Relaxed structures: MgAgZn

In MgAgZn, every Ag atom was replaced by Cu, Rh or Cd. Each began in the structure of MgAgZn, and the atoms and the lattice relaxed within its symmetry.

MgAgZn (Imma), relaxed in PBEsol (our DFT code):
{"group": "Imma", "cell": {"a": 5.113, "b": 5.432, "c": 7.386}, "sites": [["Ag", "4a", 0, 0, 0], ["Mg", "4e", 0, 0.25, 0.3766], ["Zn", "4d", 0.25, 0.25, 0.75]]}

MgAgZn (Imma), relaxed in LDA (VASP):
{"group": "Imma", "cell": {"a": 5.041, "b": 5.369, "c": 7.299}, "sites": [["Ag", "4a", 0, 0, 0], ["Mg", "4e", 0, 0.25, 0.3767], ["Zn", "4d", 0.25, 0.25, 0.75]]}

MgAgZn (Imma), relaxed in SCAN (VASP):
{"group": "Imma", "cell": {"a": 5.085, "b": 5.415, "c": 7.393}, "sites": [["Ag", "4a", 0, 0, 0], ["Mg", "4e", 0, 0.25, 0.3769], ["Zn", "4d", 0.25, 0.25, 0.75]]}

MgAgZn (Imma), relaxed in mBEEF (VASP):
{"group": "Imma", "cell": {"a": 5.115, "b": 5.46, "c": 7.42}, "sites": [["Ag", "4a", 0, 0, 0], ["Mg", "4e", 0, 0.25, 0.3762], ["Zn", "4d", 0.25, 0.25, 0.75]]}

MgAgZn (Imma), relaxed in HSE06 (our DFT code):
{"group": "Imma", "cell": {"a": 5.11, "b": 5.543, "c": 7.587}, "sites": [["Ag", "4a", 0, 0, 0], ["Mg", "4e", 0, 0.25, 0.6235], ["Zn", "4c", 0.25, 0.25, 0.25]]}

MgAgZn (Imma), relaxed in WC (SIESTA):
{"group": "Imma", "cell": {"a": 5.106, "b": 5.413, "c": 7.37}, "sites": [["Ag", "4a", 0, 0, 0], ["Mg", "4e", 0, 0.25, 0.3758], ["Zn", "4d", 0.25, 0.25, 0.75]]}

MgCuZn (Imma), relaxed in r2SCAN (our DFT code):
{"group": "Imma", "cell": {"a": 5.007, "b": 5.054, "c": 7.042}, "sites": [["Cu", "4a", 0, 0, 0], ["Mg", "4e", 0, 0.25, 0.372], ["Zn", "4d", 0.25, 0.25, 0.75]]}

MgCuZn (Imma), relaxed in mBEEF (VASP):
{"group": "Imma", "cell": {"a": 5.006, "b": 5.041, "c": 7.051}, "sites": [["Cu", "4a", 0, 0, 0], ["Mg", "4e", 0, 0.25, 0.3717], ["Zn", "4d", 0.25, 0.25, 0.75]]}

MgCuZn (Imma), relaxed in HSE06 (our DFT code):
{"group": "Imma", "cell": {"a": 5.123, "b": 5.154, "c": 7.042}, "sites": [["Cu", "4a", 0, 0, 0], ["Mg", "4e", 0, 0.25, 0.3711], ["Zn", "4d", 0.25, 0.25, 0.75]]}

MgCuZn (Imma), relaxed in WC (SIESTA):
{"group": "Imma", "cell": {"a": 4.975, "b": 5.016, "c": 7.01}, "sites": [["Cu", "4a", 0, 0, 0], ["Mg", "4e", 0, 0.25, 0.3724], ["Zn", "4d", 0.25, 0.25, 0.75]]}

MgRhZn (Imma), relaxed in PBEsol (our DFT code):
{"group": "Imma", "cell": {"a": 4.903, "b": 5.571, "c": 6.785}, "sites": [["Mg", "4e", 0, 0.25, 0.3643], ["Rh", "4a", 0, 0, 0], ["Zn", "4d", 0.25, 0.25, 0.75]]}

MgRhZn (Imma), relaxed in LDA (VASP):
{"group": "Imma", "cell": {"a": 4.847, "b": 5.534, "c": 6.718}, "sites": [["Mg", "4e", 0, 0.25, 0.3645], ["Rh", "4a", 0, 0, 0], ["Zn", "4d", 0.25, 0.25, 0.75]]}

MgRhZn (Imma), relaxed in SCAN (VASP):
{"group": "Imma", "cell": {"a": 4.879, "b": 5.558, "c": 6.753}, "sites": [["Mg", "4e", 0, 0.25, 0.3631], ["Rh", "4a", 0, 0, 0], ["Zn", "4d", 0.25, 0.25, 0.75]]}

MgRhZn (Imma), relaxed in mBEEF (VASP):
{"group": "Imma", "cell": {"a": 4.901, "b": 5.589, "c": 6.778}, "sites": [["Mg", "4e", 0, 0.25, 0.3635], ["Rh", "4a", 0, 0, 0], ["Zn", "4d", 0.25, 0.25, 0.75]]}

MgRhZn (Imma), relaxed in HSE06 (our DFT code):
{"group": "Imma", "cell": {"a": 4.951, "b": 5.685, "c": 6.725}, "sites": [["Mg", "4e", 0, 0.25, 0.3603], ["Rh", "4a", 0, 0, 0], ["Zn", "4d", 0.25, 0.25, 0.75]]}

MgRhZn (Imma), relaxed in WC (SIESTA):
{"group": "Imma", "cell": {"a": 4.915, "b": 5.528, "c": 6.829}, "sites": [["Mg", "4e", 0, 0.25, 0.3646], ["Rh", "4a", 0, 0, 0], ["Zn", "4d", 0.25, 0.25, 0.75]]}

MgCdZn (Imma), unstable to distortion according to a learned potential, relaxed in PBEsol (our DFT code):
{"group": "Imma", "cell": {"a": 5.272, "b": 5.659, "c": 7.555}, "sites": [["Cd", "4a", 0, 0, 0], ["Mg", "4e", 0, 0.25, 0.3805], ["Zn", "4d", 0.25, 0.25, 0.75]]}

MgCdZn (Imma), unstable to distortion according to a learned potential, relaxed in mBEEF (VASP):
{"group": "Imma", "cell": {"a": 5.363, "b": 5.658, "c": 7.557}, "sites": [["Cd", "4a", 0, 0, 0], ["Mg", "4e", 0, 0.25, 0.3799], ["Zn", "4d", 0.25, 0.25, 0.75]]}

MgCdZn (Imma), unstable to distortion according to a learned potential, relaxed in HSE06 (our DFT code):
{"group": "Imma", "cell": {"a": 5.368, "b": 5.661, "c": 7.759}, "sites": [["Cd", "4a", 0, 0, 0], ["Mg", "4e", 0, 0.25, 0.3796], ["Zn", "4d", 0.25, 0.25, 0.75]]}

MgCdZn (Imma), unstable to distortion according to a learned potential, relaxed in WC (SIESTA):
{"group": "Imma", "cell": {"a": 5.238, "b": 5.558, "c": 7.535}, "sites": [["Cd", "4a", 0, 0, 0], ["Mg", "4e", 0, 0.25, 0.3786], ["Zn", "4d", 0.25, 0.25, 0.75]]}

MgRhZn (Imma), held on the lattice of MgAgZn, relaxed in r2SCAN (our DFT code):
{"group": "Imma", "cell": {"a": 5.142, "b": 5.461, "c": 7.43}, "sites": [["Mg", "4e", 0, 0.25, 0.3619], ["Rh", "4a", 0, 0, 0], ["Zn", "4d", 0.25, 0.25, 0.75]]}

MgRhZn (Imma), held on the lattice of MgAgZn, relaxed in PBEsol (our DFT code):
{"group": "Imma", "cell": {"a": 5.113, "b": 5.432, "c": 7.385}, "sites": [["Mg", "4e", 0, 0.25, 0.3629], ["Rh", "4a", 0, 0, 0], ["Zn", "4d", 0.25, 0.25, 0.75]]}

MgRhZn (Imma), held on the lattice of MgAgZn, relaxed in mBEEF (VASP):
{"group": "Imma", "cell": {"a": 5.115, "b": 5.46, "c": 7.421}, "sites": [["Mg", "4e", 0, 0.25, 0.362], ["Rh", "4a", 0, 0, 0], ["Zn", "4d", 0.25, 0.25, 0.75]]}

MgRhZn (Imma), held on the lattice of MgAgZn, relaxed in HSE06 (our DFT code):
{"group": "Imma", "cell": {"a": 5.11, "b": 5.544, "c": 7.589}, "sites": [["Mg", "4e", 0, 0.25, 0.6367], ["Rh", "4a", 0, 0, 0], ["Zn", "4c", 0.25, 0.25, 0.25]]}

MgRhZn (Imma), held on the lattice of MgAgZn, relaxed in WC (SIESTA):
{"group": "Imma", "cell": {"a": 5.105, "b": 5.413, "c": 7.372}, "sites": [["Mg", "4e", 0, 0.25, 0.3646], ["Rh", "4a", 0, 0, 0], ["Zn", "4d", 0.25, 0.25, 0.75]]}
